Relaxed structures: Co4NiCu5

Biaxial strain was applied to Co4NiCu5 in the (100) plane. Positive strain is tensile. Indices refer to the conventional cell of the ordered crystal (Cm). The atoms and the rest of the lattice relaxed, so that the only stress is the imposed one.

Co4NiCu5 (Cm), -1.2% biaxial strain in the (100) plane, spin-polarized, relaxed in PBEsol (VASP):
{"group": "Cm", "cell": {"a": 9.264, "b": 2.421, "c": 9.579, "beta": 92.91}, "sites": [["Co", "2a", 0.0644, 0.5, 0.6138], ["Co", "2a", 0.1349, 0.5, 0.9927], ["Co", "2a", 0.2623, 0.5, 0.2106], ["Co", "2a", 0.3356, 0.5, 0.5854], ["Cu", "2a", 0.1677, 0, 0.4149], ["Cu", "2a", 0.2321, 0, 0.7852], ["Cu", "2a", 0.3694, 0, 0.0154], ["Cu", "2a", 0.4303, 0, 0.3824], ["Cu", "2a", 0.4708, 0.5, 0.8158], ["Ni", "2a", 0.0325, 0, 0.1839]]}

Co4NiCu5 (Cm), +1.2% biaxial strain in the (100) plane, spin-polarized, relaxed in PBEsol (VASP):
{"group": "Cm", "cell": {"a": 9.059, "b": 2.48, "c": 9.812, "beta": 92.07}, "sites": [["Co", "2a", 0.0644, 0.5, 0.6153], ["Co", "2a", 0.1354, 0.5, 0.9927], ["Co", "2a", 0.2621, 0.5, 0.2113], ["Co", "2a", 0.3358, 0.5, 0.5839], ["Cu", "2a", 0.1667, 0, 0.4155], ["Cu", "2a", 0.2333, 0, 0.7845], ["Cu", "2a", 0.3691, 0, 0.0163], ["Cu", "2a", 0.4308, 0, 0.3815], ["Cu", "2a", 0.4703, 0.5, 0.8167], ["Ni", "2a", 0.0322, 0, 0.1824]]}

Co4NiCu5 (Cm), +2.4% biaxial strain in the (100) plane, spin-polarized, relaxed in PBEsol (VASP):
{"group": "Cm", "cell": {"a": 8.966, "b": 2.509, "c": 9.929, "beta": 91.54}, "sites": [["Co", "2a", 0.0643, 0.5, 0.6166], ["Co", "2a", 0.136, 0.5, 0.9923], ["Co", "2a", 0.2615, 0.5, 0.212], ["Co", "2a", 0.3361, 0.5, 0.5827], ["Cu", "2a", 0.1659, 0, 0.4163], ["Cu", "2a", 0.2342, 0, 0.7836], ["Cu", "2a", 0.3688, 0, 0.0171], ["Cu", "2a", 0.4311, 0, 0.3804], ["Cu", "2a", 0.4701, 0.5, 0.8177], ["Ni", "2a", 0.0322, 0, 0.1812]]}

Co4NiCu5 (Cm), +2.4% biaxial strain in the (100) plane, other dimensions held, spin-polarized, relaxed in PBEsol (VASP):
{"group": "Cm", "cell": {"a": 9.157, "b": 2.509, "c": 9.928, "beta": 92.55}, "sites": [["Co", "2a", 0.0642, 0.5, 0.615], ["Co", "2a", 0.1352, 0.5, 0.9938], ["Co", "2a", 0.2618, 0.5, 0.2106], ["Co", "2a", 0.3362, 0.5, 0.5841], ["Cu", "2a", 0.1669, 0, 0.4153], ["Cu", "2a", 0.2332, 0, 0.7845], ["Cu", "2a", 0.369, 0, 0.0163], ["Cu", "2a", 0.4307, 0, 0.3813], ["Cu", "2a", 0.4706, 0.5, 0.8166], ["Ni", "2a", 0.0323, 0, 0.1824]]}
